Relaxed structures: Zn6Sb3As

In Zn6Sb3As, every Zn atom was replaced by Mg or Cd. Each began in the structure of Zn6Sb3As, and the atoms and the lattice relaxed within its symmetry.

Cd6Sb3As (R-3m), unstable to distortion according to a learned potential, relaxed in PBEsol (VASP):
{"group": "R-3m", "cell": {"a": 9.085, "c": 12.065}, "sites": [["As", "3a", 0, 0, 0], ["Cd", "18h", 0.0179, 0.5089, 0.7607], ["Sb", "9e", 0, 0.5, 0]]}
